Na2Li4V2O7 (C2)

The starting structure is that of Li6Ti2O7 (C2), with Ti replaced by V, and the Li on one of its sites replaced by Na.

Method
VASP relaxed the atoms and the lattice in PBE+U, with PBE PAW potentials (Li_sv, O, Na_pv, V_pv), a 520 eV cutoff, Gaussian smearing of 0.05 eV, U = 3.25 eV on V d and 5×5×5 k-points along the computed cell's own vectors. r2SCAN was run once at that geometry, with no U, from the same starting spins. The spins are collinear and spin–orbit coupling is left out, so no moment has an orbital part. An atom's moment is the part within a sphere round it, so the atoms' moments needn't add up to the cell's. In a test, such moments on V to Ni lay typically 0.2 to 0.4 μB from measured ordered moments. In a test, a search of spin orders like the one below ended with antiparallel spins for three in four known antiferromagnets, and with parallel ones for seven in eight ferromagnets.

Computing times, on virtual CPUs of a shared Intel Xeon server
Method | k-points | Work | Runs | Total CPU time
PBE+U (VASP) | 5×5×5 | 1 cell of 15 atoms, relaxed | 5 | 70 min
r2SCAN (VASP) | 5×5×5 | 1 cell of 15 atoms, fixed geometry | 1 | 37 min
A total includes any relaxation, mostly from another method's geometry, and further runs for band edges, spin states, other properties or references, whose cells and meshes can differ.

A machine-learned potential finds that the relaxed structure, once disturbed, distorts and gains about 16 meV per atom or more. The PBE+U formation energy is against the pure elements, each relaxed by the same method but with no U on V. It includes the fitted corrections of Wang et al. (2021) that the Materials Project uses: −0.687 eV for each O and −1.700 eV for each V. In a test on known compounds, such values lay typically 0.05 eV per atom from measured enthalpies, and over 0.18 in one case of ten. It doesn't show whether the crystal is stable against other compounds.

Structure
The crystal is monoclinic (C2). Its 15-atom cell in POSCAR format:
Na2Li4V2O7
1.0
5.1634 -2.9688 0.0068
5.1634 2.9688 0.0068
-1.8882 0 4.8886
Li O Na V
4 7 2 2
Direct
0.3701 0.9051 0.2651
0.6473 0.6375 0.6986
0.3625 0.3527 0.3014
0.0949 0.6299 0.7349
0.0443 0.9557 0
0.7942 0.2058 0.5
0.764 0.7546 0.4503
0.5101 0.9872 0.0108
0.0128 0.4899 0.9892
0.2454 0.236 0.5497
0.2493 0.7507 0.5
0.8706 0.3594 0.2316
0.6406 0.1294 0.7684
0.1515 0.1119 0.7509
0.8881 0.8485 0.2491

Spin moments in μB, in the same order of atoms:
PBE+U: 0.00 0.00 0.00 0.00 0.00 0.00 0.05 0.00 0.00 −0.05 0.00 0.00 0.00 1.01 −1.01
r2SCAN: 0.00 0.00 0.00 0.00 0.00 0.00 0.06 0.00 0.00 −0.06 0.00 0.00 0.00 0.97 −0.97

Results
Net spin moment of the 15-atom cell: PBE+U gives 0.00 μB, r2SCAN gives 0.00 μB
Formation energy: PBE+U gives −2.211 eV/atom
Volume: PBE+U gives 10.00 Å³ per atom

In PBE+U the state given has antiparallel spins that cancel, and a gap at the computed k-points. Its spins started with sizes of 3 μB on V. The crystal was first relaxed from a start with parallel spins, and one other pattern of signs was then tried at that geometry. That lay 11 meV per atom of V below the first state, so it was relaxed in its turn and is the one given. The first had parallel spins, with a net moment of 2.00 μB for this cell. An order that wasn't tried may lie lower. The relaxation kept the symmetry of the atoms and their starting spins. Any distortions of under 0.02 Å were then averaged out.